Cu2MgGeS2Te2 (C2)

Cu2MgGeS2Te2 was built from Cu2CdGeS2Te2 (C2) by replacing Cd by Zn, then replacing Zn by Mg.

Method
The geometry is from r2SCAN (VASP, 500 eV cutoff) under symmetry constraints. Single-point runs followed with the hybrid HSE06 (VASP). Values from PBEsol (VASP) follow a separate relaxation.

Computing times, on virtual CPUs of a shared AMD EPYC server
Method | k-points | One run
r2SCAN (VASP) | 7×7×7 | not given
r2SCAN (GPAW) | 7×7×7 | 6.8 min on 8 CPUs
PBEsol (VASP) | 7×7×7 | not given
HSE06 (VASP) | 4×4×4 | not given
One run is the wall time to compute the 8-atom cell from scratch, at fixed geometry with those k-points, plus any analysis of its bands, orbitals and charges, which differs between methods.

Spin-orbit coupling is left out of the properties listed below, though the crystal holds Te. The formation energy's elemental references include the S8 molecule.

Properties
Property | r2SCAN | HSE06 | PBEsol
Band gap (eV) | 0.75 | 1.41 | 0.43
Formation energy (eV/atom) | −0.508 | n/a | −0.409
Volume per atom (Å³) | 23.45 | n/a | 23.04
Harmonic-mean electron mass (m_e) | 0.151 | n/a | 0.090
Harmonic-mean hole mass (m_e) | 0.40 | n/a | 0.25

In r2SCAN the gap is direct; the valence edge is mainly Cu d and Te p.

Stability
At 0 K, the machine-learned potential SevenNet-l3i5 finds no imaginary vibration in a supercell of 64 atoms.

Structure
data_Cu2MgGeS2Te2
_symmetry_space_group_name_H-M 'C2'
_symmetry_Int_Tables_number 5
_cell_length_a 12.457
_cell_length_b 5.791
_cell_length_c 5.801
_cell_angle_alpha 90
_cell_angle_beta 116.27
_cell_angle_gamma 90
loop_
_atom_site_label
_atom_site_fract_x
_atom_site_fract_y
_atom_site_fract_z
S1 0.1281 0.2478 0.3928
Cu1 0.2497 0.0037 0.3015
Ge1 0 0.0393 0.5
Mg1 0 0.4649 0
Te1 0.361 0.2743 0.1252

Mg has 2 S at 2.47 and 2 Te at 2.80 Å; Cu has 2 S at 2.30 and 2 Te at 2.58 to 2.60 Å; Ge has 2 S at 2.30 and 2 Te at 2.60 Å.